Crystal record: NaInSTe (Cc)

This crystal was built from AgAlSTe (Cc) by replacing Al by Ga, then replacing Ag by Na, then replacing Ga by In.

The geometry is from r2SCAN (our DFT code, 500 eV cutoff) under symmetry constraints. Single-point runs followed with the hybrid HSE06 (our DFT code). Values from PBEsol (our DFT code) follow a separate relaxation.

Computing times, on virtual CPUs of a shared AMD EPYC server
Method | k-points | One run
r2SCAN (our DFT code) | 5×5×6 | 1.8 min on 1 CPU
PBEsol (our DFT code) | 5×5×6 | 81 s on 1 CPU
r2SCAN+SOC (our DFT code) | 5×5×6 | 2.2 min on 2 CPUs
DD-r2SCANH (our DFT code) | 3×3×3 | 58 s on 2 CPUs
HSE06 (our DFT code) | 3×3×3 | 85 s on 1 CPU
One run is the wall time to compute the 8-atom cell from scratch, at fixed geometry with those k-points, plus any analysis of its bands, orbitals and charges, which differs between methods. One run of DD-r2SCANH (our DFT code) leaves out the run for its permittivity. Semilocal runs correct the energies, forces and stresses of HSE06 (our DFT code) for a coarse k-mesh, and a single run's time leaves them out.

Spin-orbit coupling is left out of the properties listed below, though the crystal holds Te. The formation energy's elemental references include the S8 molecule. The HSE06 k-mesh is coarse, which can put its gap about 0.05 eV off.

The crystal is monoclinic, Cc (No. 9), with a = 9.670 Å, b = 9.778 Å, c = 7.004 Å, β = 129.7°. Its sites are In 4a (0.463, 0.113, 0.000); S 4a (0.366, 0.101, 0.254); Na 4a (0.005, 0.150, 0.999); Te 4a (0.331, 0.637, 0.254).

At 0 K, r2SCAN finds no imaginary vibration at the zone centre, though the machine-learned potential PET-MAD-S 1.6+D3(BJ) finds a vibration that is very soft or unstable.

Property | Method and value
Band gap (eV) | r2SCAN gives 1.99, HSE06 gives 2.38, PBEsol gives 1.49
Formation energy (eV/atom) | r2SCAN gives −0.912, PBEsol gives −0.696
Volume per atom (Å³) | r2SCAN gives 31.84, PBEsol gives 31.17
Mean static permittivity | r2SCAN gives 8.5, PBEsol gives 9.5
Bulk modulus (GPa) | PBEsol gives 23

In r2SCAN the valence edge is mainly Te p. The hybrid DD-r2SCANH in our DFT code disagrees on the band gap, giving 3.02 eV. PBEsol+D3(BJ) in the program GPAW has no result, as it relaxes the crystal to another structure. MS-B86bl in the program VASP has no result, as its relaxation didn't settle in 14 steps.